Relaxed structures: Rb2GeBr2I2

In Rb2GeBr2I2, every Ge atom was replaced by Sn or Pb. Each began in the structure of Rb2GeBr2I2, and the atoms and the lattice relaxed within its symmetry.

Rb2GeBr2I2 (I4/mmm), relaxed in r2SCAN (VASP):
{"group": "I4/mmm", "cell": {"a": 5.493, "c": 18.369}, "sites": [["Br", "4c", 0, 0.5, 0], ["Ge", "2a", 0, 0, 0], ["I", "4e", 0, 0, 0.1643], ["Rb", "4e", 0, 0, 0.3667]]}

Rb2GeBr2I2 (I4/mmm), relaxed in vdW-DF3-opt2 (Quantum ESPRESSO):
{"group": "I4/mmm", "cell": {"a": 5.446, "c": 18.107}, "sites": [["Br", "4c", 0, 0.5, 0], ["Ge", "2a", 0, 0, 0], ["I", "4e", 0, 0, 0.1663], ["Rb", "4e", 0, 0, 0.3671]]}

Rb2GeBr2I2 (I4/mmm), relaxed in WC (SIESTA):
{"group": "I4/mmm", "cell": {"a": 5.414, "c": 17.963}, "sites": [["Br", "4c", 0, 0.5, 0], ["Ge", "2a", 0, 0, 0], ["I", "4e", 0, 0, 0.1657], ["Rb", "4e", 0, 0, 0.3665]]}

Rb2SnBr2I2 (I4/mmm), unstable to distortion according to a learned potential, relaxed in PBEsol (VASP):
{"group": "I4/mmm", "cell": {"a": 5.708, "c": 18.316}, "sites": [["Br", "4c", 0, 0.5, 0], ["I", "4e", 0, 0, 0.1702], ["Rb", "4e", 0, 0, 0.3671], ["Sn", "2a", 0, 0, 0]]}

Rb2SnBr2I2 (I4/mmm), unstable to distortion according to a learned potential, relaxed in LAK (VASP):
{"group": "I4/mmm", "cell": {"a": 5.817, "c": 18.525}, "sites": [["Br", "4c", 0, 0.5, 0], ["I", "4e", 0, 0, 0.1727], ["Rb", "4e", 0, 0, 0.3684], ["Sn", "2a", 0, 0, 0]]}

Rb2SnBr2I2 (I4/mmm), unstable to distortion according to a learned potential, relaxed in HSE06 (VASP):
{"group": "I4/mmm", "cell": {"a": 5.808, "c": 18.716}, "sites": [["Br", "4c", 0, 0.5, 0], ["I", "4e", 0, 0, 0.1687], ["Rb", "4e", 0, 0, 0.3657], ["Sn", "2a", 0, 0, 0]]}

Rb2PbBr2I2 (I4/mmm), unstable to distortion according to a learned potential, relaxed in PBEsol (VASP):
{"group": "I4/mmm", "cell": {"a": 5.816, "c": 18.359}, "sites": [["Br", "4c", 0, 0.5, 0], ["I", "4e", 0, 0, 0.1721], ["Pb", "2a", 0, 0, 0], ["Rb", "4e", 0, 0, 0.3674]]}

Rb2PbBr2I2 (I4/mmm), unstable to distortion according to a learned potential, relaxed in vdW-DF3-opt2 (Quantum ESPRESSO):
{"group": "I4/mmm", "cell": {"a": 5.816, "c": 18.35}, "sites": [["Br", "4c", 0, 0.5, 0], ["I", "4e", 0, 0, 0.1733], ["Pb", "2a", 0, 0, 0], ["Rb", "4e", 0, 0, 0.3689]]}

Rb2PbBr2I2 (I4/mmm), unstable to distortion according to a learned potential, relaxed in LAK (VASP):
{"group": "I4/mmm", "cell": {"a": 5.915, "c": 18.544}, "sites": [["Br", "4c", 0, 0.5, 0], ["I", "4e", 0, 0, 0.1744], ["Pb", "2a", 0, 0, 0], ["Rb", "4e", 0, 0, 0.3689]]}

Rb2PbBr2I2 (I4/mmm), unstable to distortion according to a learned potential, relaxed in HSE06 (VASP):
{"group": "I4/mmm", "cell": {"a": 5.909, "c": 18.755}, "sites": [["Br", "4c", 0, 0.5, 0], ["I", "4e", 0, 0, 0.1705], ["Pb", "2a", 0, 0, 0], ["Rb", "4e", 0, 0, 0.3657]]}

Rb2PbBr2I2 (I4/mmm), unstable to distortion according to a learned potential, relaxed in WC (SIESTA):
{"group": "I4/mmm", "cell": {"a": 5.79, "c": 18.185}, "sites": [["Br", "4c", 0, 0.5, 0], ["I", "4e", 0, 0, 0.1731], ["Pb", "2a", 0, 0, 0], ["Rb", "4e", 0, 0, 0.3679]]}

Rb2SnBr2I2 (I4/mmm), held on the lattice of Rb2GeBr2I2, relaxed in r2SCAN (VASP):
{"group": "I4/mmm", "cell": {"a": 5.492, "c": 18.369}, "sites": [["Br", "4c", 0, 0.5, 0], ["I", "4e", 0, 0, 0.1717], ["Rb", "4e", 0, 0, 0.366], ["Sn", "2a", 0, 0, 0]]}

Rb2SnBr2I2 (I4/mmm), held on the lattice of Rb2GeBr2I2, relaxed in PBEsol (VASP):
{"group": "I4/mmm", "cell": {"a": 5.43, "c": 18.108}, "sites": [["Br", "4c", 0, 0.5, 0], ["I", "4e", 0, 0, 0.1719], ["Rb", "4e", 0, 0, 0.3659], ["Sn", "2a", 0, 0, 0]]}

Rb2SnBr2I2 (I4/mmm), held on the lattice of Rb2GeBr2I2, relaxed in LAK (VASP):
{"group": "I4/mmm", "cell": {"a": 5.546, "c": 18.341}, "sites": [["Br", "4c", 0, 0.5, 0], ["I", "4e", 0, 0, 0.1741], ["Rb", "4e", 0, 0, 0.3671], ["Sn", "2a", 0, 0, 0]]}

Rb2SnBr2I2 (I4/mmm), held on the lattice of Rb2GeBr2I2, relaxed in HSE06 (VASP):
{"group": "I4/mmm", "cell": {"a": 5.536, "c": 18.497}, "sites": [["Br", "4c", 0, 0.5, 0], ["I", "4e", 0, 0, 0.1706], ["Rb", "4e", 0, 0, 0.3644], ["Sn", "2a", 0, 0, 0]]}
